Computed properties of SrCaGe2TeS3 (Pm)

SrCaGe2TeS3 was built from SrCaSn2Te4 (P2/m) by replacing 75% of the Te by S in an ordered pattern, then replacing Sn by Ge.

The geometry is from r2SCAN (our DFT code, 500 eV cutoff) under symmetry constraints. Single-point runs followed with the hybrid HSE06 (VASP). Values from PBEsol (our DFT code) follow a separate relaxation.

Computing times, on virtual CPUs of a shared Intel Xeon server
Method | k-points | One run
r2SCAN (our DFT code) | 4×7×4 | 3.1 min on 1 CPU
PBEsol (our DFT code) | 4×7×4 | 3.2 min on 1 CPU
r2SCAN+rVV10 (our DFT code) | 4×7×4 | 2 min on 1 CPU
MS-B86bl (VASP) | 4×7×4 | not given
LC-ωPBE (VASP) | 2×4×2 | not given
HSE06 (VASP) | 2×4×2 | not given
One run is the wall time to compute the 8-atom cell from scratch, at fixed geometry with those k-points, plus any analysis of its bands, orbitals and charges, which differs between methods.

Spin-orbit coupling is left out of the properties listed below, though the crystal holds Te. The formation energy's elemental references include the S8 molecule.

Property | Method and value
Band gap (eV) | r2SCAN gives 1.15, HSE06 gives 1.55, PBEsol gives 1.08
Formation energy (eV/atom) | r2SCAN gives −1.142, PBEsol gives −1.046
Volume per atom (Å³) | r2SCAN gives 26.42, PBEsol gives 24.76
Bulk modulus (GPa) | PBEsol gives 36
Harmonic-mean electron mass (m_e) | r2SCAN gives 0.620, PBEsol gives 0.614
Harmonic-mean hole mass (m_e) | r2SCAN gives 1.13

In r2SCAN the gap is indirect; the valence edge is mainly S p, Te p and Ge s. LC-ωPBE typically makes a semiconductor's gap 4.5 eV too wide. The hybrid LC-ωPBE in the program VASP disagrees on the band gap, giving 5.70 eV.

At 0 K, r2SCAN finds a vibration that is very soft or unstable, though PBEsol finds no imaginary vibration at the zone centre.

The crystal is monoclinic (Pm). Its primitive cell in extended XYZ format, in Å:
8
Lattice="7.4922 0 0.0668 0 4.0729 0 -2.4277 0 6.9055" pbc="T T T"
Ca 1.213 2.036 6.895
Sr -0.031 0 0.39
Ge -1.127 2.036 3.927
Ge 2.791 0 3.015
S -0.189 0 5.22
S 4.702 0 1.581
S 1.551 2.036 1.734
Te 3.854 2.036 5.06